Relaxed structures: Sr2MnFeO6

One point defect at a time was put into Sr2MnFeO6: O vacancy (next to 1 Fe and 1 Mn); Mn-on-Fe antisite. The perfect cell has 40 atoms. Its lattice was held, and the atoms relaxed.

Sr2MnFeO6 (P4/mmm), spin-polarized, relaxed in r2SCAN+rVV10:
{"group": "P4/mmm", "cell": {"a": 3.8, "c": 7.627}, "sites": [["Fe", "1d", 0.5, 0.5, 0.5], ["Mn", "1c", 0.5, 0.5, 0], ["O", "2e", 0, 0.5, 0.5], ["O", "2f", 0, 0.5, 0], ["O", "2h", 0.5, 0.5, 0.25], ["Sr", "2g", 0, 0, 0.2479]]}

A neutral O vacancy (next to 1 Fe and 1 Mn) in Sr2MnFeO6 (P4/mmm), 40-atom cell, spin-polarized, relaxed in r2SCAN:
{"group": "I4mm", "cell": {"a": 7.623, "c": 15.299}, "sites": [["Fe", "2a", 0, 0, 0.5048], ["Fe", "2a", 0, 0, 0.9992], ["Fe", "4b", 0, 0.5, 0.4984], ["Mn", "2a", 0, 0, 0.2421], ["Mn", "2a", 0, 0, 0.7498], ["Mn", "4b", 0, 0.5, 0.2509], ["O", "2a", 0, 0, 0.127], ["O", "2a", 0, 0, 0.6279], ["O", "2a", 0, 0, 0.8717], ["O", "4b", 0, 0.5, 0.1261], ["O", "4b", 0, 0.5, 0.3741], ["O", "8d", 0, 0.2389, 0.492], ["O", "8d", 0, 0.2445, 0.2594], ["O", "8d", 0, 0.2455, 0.0012], ["O", "8d", 0, 0.251, 0.7486], ["Sr", "8c", 0.2422, 0.2422, 0.8744], ["Sr", "8c", 0.2482, 0.2482, 0.6251]]}

A neutral O vacancy (next to 1 Fe and 1 Mn) in Sr2MnFeO6 (P4/mmm), 40-atom cell, spin-polarized, relaxed in PBEsol:
{"group": "I4mm", "cell": {"a": 7.572, "c": 15.161}, "sites": [["Fe", "2a", 0, 0, 0.5056], ["Fe", "2a", 0, 0, 0.9988], ["Fe", "4b", 0, 0.5, 0.4983], ["Mn", "2a", 0, 0, 0.2412], ["Mn", "2a", 0, 0, 0.7505], ["Mn", "4b", 0, 0.5, 0.2507], ["O", "2a", 0, 0, 0.1249], ["O", "2a", 0, 0, 0.6272], ["O", "2a", 0, 0, 0.8739], ["O", "4b", 0, 0.5, 0.125], ["O", "4b", 0, 0.5, 0.3752], ["O", "8d", 0, 0.2428, 0.4929], ["O", "8d", 0, 0.2443, 0.2598], ["O", "8d", 0, 0.2504, 0.0008], ["O", "8d", 0, 0.2506, 0.7483], ["Sr", "8c", 0.2425, 0.2425, 0.8745], ["Sr", "8c", 0.2482, 0.2482, 0.6248]]}

A neutral O vacancy (next to 1 Fe and 1 Mn) in Sr2MnFeO6 (P4/mmm), 40-atom cell, spin-polarized, relaxed in r2SCAN+rVV10:
{"group": "I4mm", "cell": {"a": 7.6, "c": 15.254}, "sites": [["Fe", "2a", 0, 0, 0.5044], ["Fe", "2a", 0, 0, 0.9993], ["Fe", "4b", 0, 0.5, 0.4984], ["Mn", "2a", 0, 0, 0.2425], ["Mn", "2a", 0, 0, 0.7498], ["Mn", "4b", 0, 0.5, 0.2509], ["O", "2a", 0, 0, 0.1269], ["O", "2a", 0, 0, 0.6277], ["O", "2a", 0, 0, 0.8719], ["O", "4b", 0, 0.5, 0.126], ["O", "4b", 0, 0.5, 0.3742], ["O", "8d", 0, 0.2391, 0.4919], ["O", "8d", 0, 0.2447, 0.2594], ["O", "8d", 0, 0.2457, 0.0013], ["O", "8d", 0, 0.2509, 0.7486], ["Sr", "8c", 0.2422, 0.2422, 0.8744], ["Sr", "8c", 0.2483, 0.2483, 0.6251]]}

A neutral Mn-on-Fe antisite in Sr2MnFeO6 (P4/mmm), 40-atom cell, spin-polarized, relaxed in r2SCAN:
{"group": "I4/mmm", "cell": {"a": 7.623, "c": 15.299}, "sites": [["Fe", "2a", 0, 0, 0], ["Fe", "4c", 0, 0.5, 0], ["Mn", "2b", 0, 0, 0.5], ["Mn", "4d", 0, 0.5, 0.25], ["Mn", "4e", 0, 0, 0.25], ["O", "4e", 0, 0, 0.1257], ["O", "4e", 0, 0, 0.3753], ["O", "8g", 0, 0.5, 0.1251], ["O", "8i", 0, 0.2499, 0], ["O", "8j", 0, 0.2509, 0.5], ["O", "16n", 0, 0.25, 0.2499], ["Sr", "16m", 0.2494, 0.2494, 0.3742]]}

A neutral Mn-on-Fe antisite in Sr2MnFeO6 (P4/mmm), 40-atom cell, spin-polarized, relaxed in PBEsol:
{"group": "I4/mmm", "cell": {"a": 7.572, "c": 15.161}, "sites": [["Fe", "2a", 0, 0, 0], ["Fe", "4c", 0, 0.5, 0], ["Mn", "2b", 0, 0, 0.5], ["Mn", "4d", 0, 0.5, 0.25], ["Mn", "4e", 0, 0, 0.25], ["O", "4e", 0, 0, 0.1244], ["O", "4e", 0, 0, 0.375], ["O", "8g", 0, 0.5, 0.1243], ["O", "8i", 0, 0.2499, 0], ["O", "8j", 0, 0.2512, 0.5], ["O", "16n", 0, 0.25, 0.2495], ["Sr", "16m", 0.2496, 0.2496, 0.3746]]}

A neutral Mn-on-Fe antisite in Sr2MnFeO6 (P4/mmm), 40-atom cell, spin-polarized, relaxed in r2SCAN+rVV10:
{"group": "I4/mmm", "cell": {"a": 7.6, "c": 15.254}, "sites": [["Fe", "2a", 0, 0, 0], ["Fe", "4c", 0, 0.5, 0], ["Mn", "2b", 0, 0, 0.5], ["Mn", "4d", 0, 0.5, 0.25], ["Mn", "4e", 0, 0, 0.25], ["O", "4e", 0, 0, 0.1257], ["O", "4e", 0, 0, 0.3753], ["O", "8g", 0, 0.5, 0.125], ["O", "8i", 0, 0.25, 0], ["O", "8j", 0, 0.2509, 0.5], ["O", "16n", 0, 0.25, 0.2499], ["Sr", "16m", 0.2494, 0.2494, 0.3742]]}
